Relaxed structures from a DFT study of La on Si's site in ZrSiO4 (I41/amd)

They can include metastable forms and reference structures, such as a clean host or a free molecule. Learned potentials proposed many of the starting structures, and made any amorphous part.

A periodic cell (LaO168Si41Zr42, charge -1), relaxed in r2SCAN:
252
Lattice="-13.2452 0 5.988 -6.6226 -13.2452 0 3.3113 3.3113 14.9701" pbc="T T T"
O -4.463 -8.082 0.271
O -6.071 -10.132 0.66
Si -3.305 -4.965 0.744
O -6.596 -12.8 0.943
O -9.927 -12.832 1.831
O -3.285 -6.178 1.825
O -3.312 -3.744 1.815
La -7.213 -11.03 2.232
Si -6.614 -4.952 2.235
Zr -3.304 -1.659 2.263
O -7.795 -8.404 2.602
O -5.377 -8.273 2.658
O -5.41 -1.67 2.661
O -1.234 -1.599 2.716
O -12.054 -11.596 3.342
O -7.835 -4.971 3.308
O -5.399 -4.968 3.309
O -5.434 -11.615 3.543
Si -6.598 -8.275 3.72
Zr -9.929 -4.972 3.742
Zr -3.3 -4.985 3.729
Si -6.618 -1.654 3.745
O -8.083 -12.142 3.839
Zr -10.015 -11.663 3.961
O -9.913 -9.512 4.185
O -9.888 -7.08 4.159
O -3.309 -7.064 4.166
O -9.927 -2.891 4.161
O -3.298 -2.915 4.184
O -3.51 -0.502 4.217
O -13.232 -9.503 4.819
O -6.69 -9.536 4.756
O -13.232 -7.057 4.81
O -6.642 -7.068 4.792
O -6.621 -2.879 4.81
O -6.624 -0.439 4.826
O 0.132 -0.534 4.927
Zr -6.622 -4.967 5.226
Si -9.927 -1.661 5.225
Zr -6.64 -11.687 5.329
Zr -13.29 -11.59 5.265
Si -9.918 -8.289 5.25
Zr -13.242 -4.95 5.258
Si -3.349 -1.711 5.269
O -17.696 -11.723 5.548
O -15.326 -11.581 5.69
O -11.144 -4.981 5.655
O -8.713 -4.971 5.657
O -4.537 -4.977 5.657
O -2.088 -4.983 5.657
O -11.217 -11.597 5.762
O -8.766 -11.441 5.902
O -15.297 -8.295 6.291
O -11.146 -8.274 6.312
O -8.717 -8.286 6.342
O -4.546 -8.299 6.295
O -11.145 -1.658 6.29
O -8.714 -1.653 6.304
O -2.107 -1.639 6.313
O -4.549 -1.724 6.361
Si -16.585 -11.606 6.73
Zr -13.231 -8.276 6.742
Zr -6.637 -8.304 6.73
Si -9.932 -4.962 6.734
Si -3.312 -4.975 6.718
Zr -13.237 -1.531 6.699
Zr -6.64 -1.657 6.75
Si -10.017 -11.548 6.864
O -6.642 -6.204 7.138
O -6.649 -3.759 7.144
O -13.259 -10.367 7.182
O -6.609 -10.365 7.195
O -13.241 -6.187 7.159
O -13.246 -3.74 7.155
O -6.653 0.432 7.183
O -0.025 0.41 7.227
O -16.629 -10.357 7.763
O -9.934 -6.179 7.81
O -3.315 -6.195 7.786
O -3.302 -3.754 7.793
O -9.935 -3.742 7.802
O -9.971 0.434 7.815
O -10.079 -10.339 7.929
O -3.385 0.445 7.884
Zr -16.553 -8.287 8.212
Zr -3.318 -8.286 8.224
Si -13.243 -4.953 8.221
Si -6.643 -4.982 8.208
Zr -9.957 -1.64 8.23
Zr -3.321 -1.643 8.246
Si -13.293 -11.589 8.258
Zr -9.941 -8.259 8.266
Si -0.022 1.66 8.263
O -5.408 -8.28 8.65
O -14.468 -8.28 8.657
O -12.028 -8.259 8.669
O -7.847 -8.282 8.667
O -7.858 -1.661 8.659
O -5.419 -1.66 8.673
O -1.225 -1.661 8.658
O -12.029 -1.644 8.651
O -14.508 -11.582 9.32
O -12.07 -11.6 9.338
O -14.46 -4.978 9.3
O -12.024 -4.977 9.302
O -7.853 -4.975 9.294
O -5.415 -4.977 9.259
O -1.246 1.679 9.328
O 1.209 1.656 9.32
Si -13.254 -8.279 9.731
Si -6.622 -8.279 9.729
Zr -9.944 -4.954 9.727
Zr -3.316 -4.949 9.674
Si -13.232 -1.655 9.741
Si -6.643 -1.653 9.735
Si -0.004 -1.65 9.726
Zr -16.704 -11.602 9.768
Zr -9.974 -11.571 9.786
O -16.559 -9.503 10.148
O -3.336 -7.043 10.132
O -3.302 -2.847 10.128
O -9.926 -9.477 10.2
O -9.928 -7.042 10.169
O -9.941 -2.882 10.162
O -9.942 -0.451 10.175
O -3.312 -0.418 10.174
O -13.246 -9.493 10.809
O -6.624 -9.492 10.81
O -13.255 -7.064 10.806
O -6.616 -7.054 10.794
O -13.257 -2.914 10.78
O -6.649 -2.876 10.801
O -6.639 -0.44 10.812
O -0.006 -0.43 10.798
Zr -13.289 -11.591 11.217
Si -16.562 -8.29 11.218
Si -3.324 -8.267 11.195
Zr -13.245 -4.976 11.216
Zr -6.634 -4.959 11.198
Si -9.933 -1.668 11.242
Si -3.307 -1.645 11.225
Zr -0.005 1.663 11.233
Si -9.923 -8.253 11.253
O -4.551 -4.831 11.533
O -2.09 -4.899 11.572
O 2.09 1.612 11.621
O -15.336 -11.594 11.678
O -11.154 -4.967 11.659
O -8.716 -4.962 11.651
O -4.545 1.67 11.671
O -2.096 1.673 11.676
O -17.78 -11.617 11.768
O -15.348 -8.288 12.3
O -11.148 -8.256 12.317
O -8.701 -8.252 12.322
O -4.542 -8.295 12.266
O -11.129 -1.702 12.341
O -8.706 -1.662 12.309
O -4.531 -1.644 12.291
O -2.084 -1.637 12.292
Si -3.34 -4.888 12.599
Zr -13.248 -8.284 12.72
Zr -6.603 -8.264 12.729
Si -9.931 -4.969 12.725
Zr -13.236 -1.687 12.735
Zr -6.622 -1.658 12.722
Zr 0.011 -1.645 12.714
Si -3.321 1.678 12.736
Si -9.907 1.643 12.766
O -13.233 -6.202 13.143
O -6.615 -6.181 13.121
O -13.238 -3.763 13.139
O -6.619 -3.749 13.149
O 0.003 0.45 13.145
O -13.246 -10.368 13.154
O -6.606 -10.352 13.165
O -6.622 0.429 13.153
O -3.443 -6.141 13.56
O -3.298 -3.686 13.701
O -16.527 -10.376 13.828
O -9.936 -10.351 13.808
O -9.929 -6.186 13.802
O -9.913 -3.762 13.811
O -9.895 0.423 13.837
O -3.316 0.455 13.801
Zr -3.223 -8.271 14.129
Zr -9.938 -8.271 14.232
Si -13.233 -4.982 14.208
Si -6.607 -4.977 14.21
Zr -9.924 -1.67 14.232
Zr -3.303 -1.612 14.212
Si -6.615 1.652 14.218
Si 0.006 1.663 14.229
O -14.47 -8.272 14.641
O -12.027 -8.278 14.646
O -5.391 -1.655 14.639
O -1.212 -1.647 14.636
O -7.839 -8.26 14.668
O -5.369 -8.207 14.708
O -12.02 -1.667 14.655
O -7.831 -1.676 14.651
O -14.456 -4.976 15.267
O -12.016 -4.969 15.286
O -7.819 -5.008 15.301
O -5.385 -4.987 15.275
O -7.829 1.65 15.293
O -5.394 1.653 15.29
O -1.222 1.661 15.29
O 1.219 1.65 15.3
Zr -3.234 -4.892 15.508
Si -13.25 -8.277 15.712
Si -6.635 -8.3 15.74
Zr -9.924 -4.974 15.72
Si -6.607 -1.668 15.714
Zr -9.929 1.642 15.72
Zr -3.304 1.667 15.731
O -16.563 -9.497 16.129
O -3.301 -2.84 16.116
O -9.928 -0.46 16.143
O -3.309 -0.415 16.142
O -9.938 -9.492 16.154
O -9.929 -7.061 16.153
O -9.92 -2.895 16.153
O -13.244 -9.502 16.775
O -13.239 -7.053 16.777
O -13.242 -2.87 16.779
O -6.598 -2.894 16.783
O -6.608 -0.453 16.788
O -6.513 -7.102 16.856
Si -9.943 -8.278 17.23
Zr -13.239 -4.962 17.195
Zr -6.617 -4.97 17.215
Si -9.923 -1.671 17.222
Zr -6.613 1.646 17.203
O -11.133 -4.983 17.633
O -8.695 -4.982 17.646
O -8.708 1.604 17.601
O -4.525 1.659 17.64
O -15.321 -8.261 18.218
O -11.169 -8.274 18.291
O -11.147 -1.656 18.285
O -8.698 -1.673 18.285
Zr -13.235 -8.291 18.694
Si -9.921 -4.971 18.718
Si -9.928 1.613 18.673
O -13.26 -6.175 19.129
O -13.173 -3.734 19.083
O -6.592 2.848 19.096
O -9.918 2.868 19.666
O -9.93 0.419 19.763
Si -13.189 -4.933 20.175
O -12.026 -1.658 20.624

A periodic cell (LaO168Si41Zr42, charge +1), relaxed in r2SCAN:
252
Lattice="-13.2452 0 5.988 -6.6226 -13.2452 0 3.3113 3.3113 14.9701" pbc="T T T"
O -4.528 -8.281 0.329
Si -3.307 -4.953 0.746
O -6.722 -12.875 0.939
O -6.809 -10.271 0.903
O -9.902 -12.802 1.821
O -3.318 -6.181 1.817
O -3.307 -3.743 1.827
Si -6.618 -4.971 2.242
Zr -3.295 -1.642 2.247
La -5.928 -11.509 2.385
O -5.407 -8.507 2.688
O -7.847 -8.27 2.661
O -5.391 -1.652 2.674
O -1.216 -1.64 2.673
O -12.03 -11.581 3.308
O -7.836 -4.973 3.319
O -5.398 -4.966 3.316
O -7.828 -11.605 3.568
Zr -9.882 -11.584 3.747
Si -6.644 -8.319 3.745
Zr -9.932 -4.969 3.739
Zr -3.312 -4.951 3.741
Si -6.612 -1.657 3.744
O -3.343 -7.077 4.146
O -9.935 -9.497 4.175
O -9.931 -7.056 4.166
O -9.919 -2.868 4.167
O -3.3 -2.87 4.17
O -3.312 -0.428 4.18
O -13.259 -9.492 4.81
O -13.245 -7.057 4.813
O -6.586 -7.077 4.791
O -6.616 -2.878 4.814
O -6.626 -0.438 4.814
O -6.682 -9.522 4.852
O -0.017 -0.414 4.862
Zr -13.243 -11.586 5.194
Si -9.932 -8.274 5.24
Zr -13.24 -4.966 5.242
Zr -6.622 -4.972 5.223
Si -3.305 -1.652 5.244
Si -9.928 -1.648 5.237
Zr -6.908 -11.605 5.454
O -17.808 -11.567 5.707
O -15.319 -11.594 5.658
O -11.224 -11.584 5.68
O -11.149 -4.968 5.66
O -8.71 -4.969 5.664
O -4.531 -4.962 5.651
O -2.091 -4.968 5.652
O -8.858 -11.58 5.776
O -15.343 -8.301 6.317
O -11.151 -8.27 6.314
O -8.715 -8.271 6.319
O -4.523 -8.345 6.282
O -11.14 -1.655 6.318
O -4.525 -1.659 6.315
O -2.087 -1.653 6.321
O -8.712 -1.626 6.318
Si -16.534 -11.587 6.686
Zr -13.235 -8.265 6.725
Zr -6.622 -8.264 6.735
Si -9.932 -4.971 6.731
Si -3.312 -4.964 6.722
Zr -6.608 -1.662 6.729
Zr -13.261 -1.622 6.669
Si -10.078 -11.584 6.813
O -6.624 -6.186 7.141
O -6.632 -3.745 7.149
O -13.183 -10.358 7.155
O -6.694 -10.364 7.238
O -13.246 -6.187 7.161
O -13.226 -3.74 7.166
O -6.555 0.433 7.156
O -0.141 0.412 7.266
O -16.59 -10.404 7.827
O -9.937 -6.179 7.813
O -3.321 -6.191 7.784
O -9.938 -3.744 7.803
O -3.312 -3.749 7.798
O -9.985 0.476 7.827
O -9.99 -10.356 7.855
O -3.367 0.433 7.854
Si -13.057 -11.585 8.188
Zr -9.933 -8.266 8.242
Zr -3.307 -8.264 8.222
Zr -16.552 -8.234 8.224
Si -13.244 -4.96 8.227
Si -6.63 -4.966 8.218
Zr -9.93 -1.692 8.226
Zr -3.306 -1.658 8.244
Si -0.011 1.654 8.3
O -14.463 -8.291 8.645
O -5.401 -8.278 8.642
O -7.841 -1.625 8.649
O -12.023 -8.27 8.659
O -7.843 -8.26 8.657
O -5.401 -1.656 8.656
O -1.218 -1.693 8.668
O -12.017 -1.479 8.681
O -14.256 -11.589 9.287
O -11.916 -11.582 9.327
O -14.465 -4.972 9.301
O -12.026 -4.966 9.305
O -7.85 -4.96 9.291
O -5.41 -4.968 9.282
O 1.252 1.646 9.297
O -1.205 1.675 9.379
Zr -16.158 -11.591 9.64
Si -13.244 -8.282 9.725
Si -6.619 -8.276 9.724
Zr -9.938 -4.966 9.732
Zr -3.313 -4.954 9.701
Si 0.008 -1.658 9.731
Si -13.252 -1.615 9.739
Si -6.62 -1.64 9.725
Zr -3.251 1.662 9.782
O -16.427 -9.521 10.14
O -3.307 -7.053 10.131
O -3.317 -2.862 10.142
O -9.952 -2.847 10.139
O -9.915 -9.49 10.175
O -9.938 -7.049 10.158
O -9.834 -0.398 10.154
O -3.286 -0.428 10.173
O -18.116 -11.535 10.547
O -13.236 -9.51 10.796
O -6.617 -9.499 10.794
O -13.254 -7.063 10.796
O -6.626 -7.052 10.788
O -13.223 -2.859 10.784
O -6.634 -2.858 10.794
O -6.61 -0.412 10.796
O 0.006 -0.435 10.799
Si -16.536 -8.297 11.21
Si -9.934 -8.266 11.234
Si -3.312 -8.275 11.201
Zr -13.244 -4.962 11.21
Zr -6.625 -4.961 11.207
Si -3.301 -1.655 11.231
Si -9.915 -1.63 11.222
Zr -6.498 1.661 11.266
Zr 0.029 1.654 11.255
O -15.347 -11.581 11.62
O -11.156 -4.961 11.642
O -8.723 -4.956 11.636
O -4.536 -4.912 11.598
O -2.086 -4.908 11.594
O -4.485 1.66 11.685
O -2.058 1.656 11.69
O -17.936 -11.826 11.966
O -4.55 -8.275 12.248
O -15.33 -8.259 12.295
O -11.158 -8.276 12.298
O -8.719 -8.264 12.308
O -8.703 -1.654 12.3
O -2.082 -1.661 12.302
O -11.14 -1.618 12.29
O -4.527 -1.643 12.296
Zr -13.239 -8.264 12.721
Zr -6.639 -8.272 12.713
Si -9.937 -4.967 12.715
Si -3.309 -4.921 12.658
Zr -13.239 -1.674 12.734
Zr -6.611 -1.664 12.724
Zr 0.009 -1.661 12.724
Si -9.833 1.638 12.78
Si -3.266 1.659 12.763
O -13.225 -10.374 13.142
O -6.616 -10.377 13.141
O -13.237 -6.183 13.133
O -6.631 -6.175 13.126
O -13.236 -3.749 13.129
O -6.646 -3.741 13.126
O -6.605 0.447 13.143
O 0.007 0.43 13.149
O -3.298 -6.164 13.664
O -16.514 -10.365 13.782
O -9.918 -10.362 13.815
O -9.94 -6.184 13.787
O -9.937 -3.746 13.786
O -3.312 -3.722 13.757
O -9.858 0.425 13.821
O -3.293 0.436 13.817
Zr -9.932 -8.272 14.229
Zr -3.392 -8.274 14.157
Si -13.24 -4.966 14.207
Si -6.648 -4.958 14.201
Zr -9.921 -1.682 14.228
Zr -3.301 -1.651 14.229
Si -6.598 1.66 14.228
Si -0.003 1.652 14.219
O -14.464 -8.279 14.633
O -12.029 -8.276 14.637
O -5.46 -8.29 14.571
O -12.021 -1.652 14.637
O -7.832 -1.658 14.643
O -5.396 -1.659 14.643
O -1.212 -1.647 14.645
O -7.863 -8.27 14.666
O -14.464 -4.967 15.266
O -12.025 -4.963 15.283
O -7.859 -4.973 15.282
O -5.43 -4.914 15.265
O 1.212 1.629 15.285
O -7.823 1.663 15.285
O -5.384 1.657 15.298
O -1.217 1.665 15.295
Zr -3.348 -4.973 15.618
Si -13.247 -8.279 15.707
Si -6.616 -8.275 15.713
Zr -9.936 -4.974 15.716
Si -6.613 -1.658 15.718
Zr -9.908 1.644 15.735
Zr -3.295 1.66 15.737
O -16.551 -9.501 16.123
O -9.943 -9.496 16.146
O -9.949 -7.056 16.137
O -9.93 -2.885 16.138
O -3.286 -2.878 16.146
O -9.927 -0.453 16.136
O -3.311 -0.433 16.15
O -13.245 -9.498 16.781
O -13.251 -7.058 16.778
O -6.581 -7.055 16.785
O -13.224 -2.875 16.792
O -6.624 -2.873 16.794
O -6.609 -0.434 16.787
Si -9.937 -8.274 17.211
Zr -13.244 -4.96 17.198
Zr -6.618 -4.967 17.208
Si -9.929 -1.667 17.215
Zr -6.601 1.651 17.212
O -11.155 -4.964 17.634
O -8.713 -4.97 17.637
O -11.133 1.608 17.608
O -8.692 1.608 17.604
O -4.521 1.656 17.644
O -15.334 -8.28 18.257
O -11.169 -8.274 18.273
O -11.148 -1.664 18.287
O -8.708 -1.662 18.284
Zr -13.266 -8.274 18.674
Si -9.935 -4.963 18.706
Si -9.912 1.617 18.674
O -13.256 -6.194 19.131
O -13.244 -3.753 19.136
O -6.631 2.888 19.137
O -9.921 2.862 19.677
O -9.919 0.417 19.763
Si -13.249 -4.974 20.204
O -12.019 -1.657 20.638

A periodic cell (LaO168Si41Zr42, charge +3, atomic moments summing to 1.8 μB), relaxed in r2SCAN:
252
Lattice="-13.2452 0 5.988 -6.6226 -13.2452 0 3.3113 3.3113 14.9701" pbc="T T T"
O -4.569 -8.336 0.326
Si -3.32 -4.961 0.741
O -10.064 -12.813 1.813
O -3.33 -6.192 1.807
O -3.321 -3.754 1.825
O -7.434 -12.562 1.967
Si -6.627 -4.907 2.246
Zr -3.342 -1.669 2.249
La -5.778 -10.732 2.28
O -5.438 -8.304 2.619
O -7.855 -8.225 2.619
O -1.222 -1.745 2.687
O -5.416 -1.641 2.68
O -7.833 -11.941 3.082
O -12.066 -11.574 3.334
O -7.841 -4.958 3.321
O -5.409 -4.968 3.314
Zr -10.034 -11.609 3.701
Si -6.67 -8.253 3.719
Zr -3.318 -4.965 3.747
Zr -9.937 -4.964 3.751
Si -6.635 -1.642 3.753
O -9.911 -9.518 4.128
O -3.332 -7.093 4.149
O -9.934 -7.072 4.155
O -9.949 -2.857 4.187
O -3.33 -2.88 4.166
O -3.309 -0.442 4.153
O -6.598 -9.675 4.549
O -13.262 -9.515 4.813
O -13.248 -7.083 4.815
O -6.621 -7.114 4.841
O -6.626 -2.869 4.816
O -6.634 -0.422 4.825
O -0.081 -0.478 4.878
Si -9.914 -8.303 5.215
Zr -13.248 -5.005 5.221
Zr -6.63 -4.956 5.231
Si -3.309 -1.659 5.238
Zr -13.263 -11.594 5.262
Si -9.957 -1.641 5.264
Zr -6.516 -11.684 5.402
O -15.433 -11.581 5.637
O -11.135 -11.591 5.645
O -8.667 -11.595 5.551
O -4.54 -4.975 5.649
O -2.099 -4.968 5.644
O -11.162 -4.976 5.666
O -8.718 -4.973 5.658
O -18.02 -11.614 6.009
O -15.363 -8.311 6.317
O -11.135 -8.31 6.29
O -8.677 -8.317 6.272
O -4.558 -8.319 6.305
O -8.728 -1.656 6.327
O -2.087 -1.68 6.308
O -4.533 -1.639 6.303
O -11.172 -1.644 6.353
Si -9.867 -11.589 6.677
Zr -13.229 -8.299 6.716
Si -9.937 -4.981 6.733
Si -3.317 -4.964 6.718
Zr -6.623 -1.658 6.739
Si -16.561 -11.652 6.775
Zr -6.618 -8.252 6.782
Zr -13.26 -1.807 6.788
O -6.634 -3.749 7.141
O -13.246 -10.384 7.154
O -6.589 -10.373 7.166
O -13.255 -6.226 7.15
O -6.636 -6.186 7.154
O -13.239 -3.801 7.163
O -6.624 0.442 7.156
O 0.049 0.434 7.222
O -9.858 -10.374 7.759
O -9.925 -6.209 7.792
O -3.319 -6.186 7.782
O -9.95 -3.761 7.807
O -3.318 -3.738 7.785
O -3.23 0.443 7.757
O -16.597 -10.414 7.867
O -9.855 0.41 7.87
Si -13.177 -11.595 8.234
Zr -9.926 -8.292 8.214
Zr -3.298 -8.266 8.23
Zr -16.501 -8.231 8.228
Si -13.251 -5.03 8.241
Si -6.636 -4.959 8.223
Zr -3.303 -1.638 8.217
Si -6.563 -11.569 8.281
Zr -9.913 -1.686 8.257
O -12.021 -8.306 8.637
O -7.829 -8.276 8.649
O -5.397 -1.63 8.646
O -14.459 -8.31 8.657
O -5.399 -8.266 8.666
O -7.831 -1.664 8.656
O -1.205 -1.657 8.66
O -12.054 -1.589 8.659
O -14.374 -11.587 9.334
O -11.948 -11.592 9.281
O -14.478 -5 9.294
O -12.029 -5.003 9.297
O -7.855 -4.957 9.294
O -5.414 -4.959 9.278
O -1.169 1.676 9.324
O 1.276 1.686 9.346
O -18.438 -12.103 9.697
Zr -9.869 -11.579 9.7
Si -13.227 -8.303 9.725
Si -6.62 -8.269 9.739
Zr -9.94 -4.992 9.729
Zr -3.32 -4.925 9.676
Si -6.609 -1.641 9.729
Si 0.011 -1.647 9.741
Si -13.255 -1.676 9.76
Zr -16.34 -11.675 9.907
O -9.927 -9.499 10.13
O -9.944 -7.07 10.136
O -3.285 -7.014 10.136
O -3.316 -2.833 10.127
O -3.295 -0.402 10.127
O -16.612 -9.542 10.15
O -9.96 -2.899 10.161
O -9.827 -0.482 10.212
O -13.229 -9.519 10.799
O -6.623 -9.486 10.812
O -13.247 -7.08 10.787
O -6.64 -7.045 10.798
O -13.207 -2.907 10.805
O -6.618 -2.86 10.795
O -6.614 -0.42 10.804
O 0.024 -0.425 10.811
Si -16.583 -8.311 11.222
Si -9.95 -8.284 11.209
Si -3.295 -8.231 11.192
Zr -13.245 -4.995 11.224
Zr -6.636 -4.95 11.2
Si -3.306 -1.616 11.206
Si -9.918 -1.71 11.267
Zr -6.515 1.653 11.26
Zr 0.035 1.662 11.26
O -11.161 -4.977 11.645
O -8.724 -4.97 11.645
O -4.547 -4.874 11.583
O -2.088 -4.855 11.575
O -4.478 1.679 11.646
O -2.05 1.678 11.649
O -15.247 -11.604 11.734
O 2.112 1.737 11.733
O -17.688 -11.563 11.817
O -4.539 -8.228 12.248
O -15.353 -8.304 12.28
O -11.164 -8.286 12.285
O -8.732 -8.272 12.283
O -8.704 -1.699 12.335
O -11.152 -1.646 12.315
O -4.526 -1.601 12.282
O -2.088 -1.608 12.282
Si -3.314 -4.847 12.615
Zr -13.252 -8.29 12.714
Zr -6.675 -8.277 12.7
Si -9.943 -4.964 12.719
Zr -0.002 -1.659 12.729
Zr -6.617 -1.648 12.728
Si -3.263 1.702 12.719
Zr -13.243 -1.708 12.758
Si -9.829 1.658 12.841
O -13.245 -6.202 13.133
O -6.611 -6.183 13.14
O -13.241 -3.768 13.141
O -6.667 -3.735 13.115
O -13.214 -10.372 13.169
O -6.636 -10.367 13.161
O -6.583 0.439 13.172
O 0.028 0.435 13.166
O -3.283 -6.086 13.634
O -3.325 -3.651 13.723
O -9.908 -10.336 13.797
O -9.944 -6.181 13.791
O -9.944 -3.747 13.798
O -3.29 0.486 13.793
O -16.456 -10.358 13.878
O -9.847 0.429 13.879
Zr -3.41 -8.141 14.052
Zr -9.949 -8.255 14.211
Si -13.246 -4.988 14.211
Si -6.674 -4.947 14.187
Zr -3.312 -1.552 14.194
Si -6.6 1.657 14.248
Si 0.009 1.659 14.234
Zr -9.92 -1.656 14.252
O -5.433 -8.379 14.601
O -14.462 -8.271 14.633
O -12.025 -8.273 14.636
O -7.861 -8.236 14.627
O -5.392 -1.646 14.649
O -1.227 -1.644 14.639
O -12.015 -1.664 14.659
O -7.831 -1.648 14.661
O -5.445 -4.859 15.241
O -14.467 -4.97 15.27
O -12.034 -4.972 15.291
O -7.866 -4.979 15.287
O -1.215 1.644 15.3
O -7.81 1.655 15.34
O -5.382 1.665 15.316
O 1.225 1.666 15.324
Zr -3.395 -4.763 15.551
Si -13.244 -8.274 15.7
Si -6.645 -8.295 15.696
Zr -9.954 -4.962 15.711
Si -6.612 -1.643 15.727
Zr -3.309 1.7 15.724
O -3.793 -6.872 15.758
Zr -9.894 1.674 15.798
O -9.941 -9.478 16.148
O -9.948 -7.043 16.147
O -3.309 -2.797 16.12
O -16.534 -9.465 16.15
O -9.929 -2.872 16.153
O -9.932 -0.418 16.194
O -3.315 -0.378 16.151
O -13.239 -9.483 16.793
O -13.246 -7.058 16.78
O -6.574 -7.076 16.774
O -13.238 -2.865 16.803
O -6.626 -2.864 16.8
O -6.614 -0.429 16.809
Si -9.96 -8.261 17.209
Zr -13.253 -4.951 17.196
Zr -6.646 -4.952 17.194
Si -9.935 -1.657 17.231
Zr -6.619 1.656 17.242
O -11.171 -4.973 17.643
O -8.721 -4.983 17.641
O -8.708 1.733 17.722
O -4.547 1.689 17.662
O -11.169 -8.271 18.292
O -15.343 -8.248 18.299
O -11.15 -1.671 18.309
O -8.718 -1.666 18.306
Zr -13.226 -8.277 18.651
Si -9.947 -4.984 18.705
Si -9.925 1.733 18.808
O -13.305 -6.22 19.138
O -13.267 -3.764 19.15
O -6.663 2.916 19.183
O -9.929 0.457 19.828
O -9.946 2.924 19.958
Si -13.276 -4.996 20.206
O -12.023 -1.66 20.644
